Orthorhombic LiGaSn from first principles

LiGaSn was derived from CuGaSn (Fmmm) by replacing Cu by Li.

Method
We optimised the atoms and lattice with plane-wave r2SCAN, keeping the symmetry. For comparison we relaxed it with PBEsol.

Computing times, on virtual CPUs of a shared AMD EPYC server
Method | k-points | One run
r2SCAN | 10×10×10 | 63 s on 1 CPU
PBEsol | 10×10×10 | 38 s on 1 CPU
r2SCAN (second run) | 10×10×10 | 40 s on 1 CPU
HSE06 | 8×8×8 | 33 s on 8 CPUs
One run is the wall time to compute the 6-atom cell from scratch, at fixed geometry with those k-points, plus any analysis of its bands, orbitals and charges, which differs between methods.

An atom moved by 1.2 Å as the cell relaxed, so its bonds may not be those that it was built with. The plasma energy is the unscreened one, from the bands' slopes on the Fermi surface, which was sampled on a fine grid of its own, and not on the k-mesh. It is not the plasmon's energy, which is shifted by transitions between bands. Among metals that have been measured, Drude fits to optical data mostly come within 10% of such values for simple and noble metals. They are up to about 40% lower for transition metals and their compounds, and lower still for strongly correlated ones. The mean over directions is a root mean square. The product ρλ of resistivity and mean free path follows from the Fermi surface alone, which was sampled on a fine grid of its own, and not on the k-mesh. It assumes one mean free path λ for all electrons, and gives neither ρ nor λ by itself. The smaller it is, the less resistivity a thin film's or wire's surfaces add. As a guide to real films it is rough: among metals that have been measured, fits to resistivity against thickness match it for some, and are larger for most, at times tenfold. The mean over directions is a harmonic one.

Structure
The crystal is orthorhombic (Fmmm). Its primitive cell in fractional coordinates:
a, b, c = 7.202, 5.462, 5.903 Å; α, β, γ = 78.55°, 48.01°, 53.45°
Li 0.25 0.25 0.25
Li 0.75 0.75 0.75
Ga 0.2895 0.7105 0.2895
Ga 0.7105 0.2895 0.7105
Sn 0.3275 0.3275 0.6725
Sn 0.6725 0.6725 0.3275

Properties
Method | Formation energy (eV/atom) | Volume per atom (Å³) | Drude plasma energy (mean over directions), in eV | Resistivity times mean free path, ρλ (mean over directions), in 10⁻¹⁶ Ω m²
r2SCAN | −0.138 | 21.77 | 3.80 | 25.44
PBEsol | −0.150 | 21.14 | 4.93 | 16.86

It has no band gap in r2SCAN, and the states at the Fermi level are mainly Ga p and Sn p. It has none in HSE06 either.

Stability
At 0 K, PBEsol finds no imaginary vibration in a supercell of 48 atoms.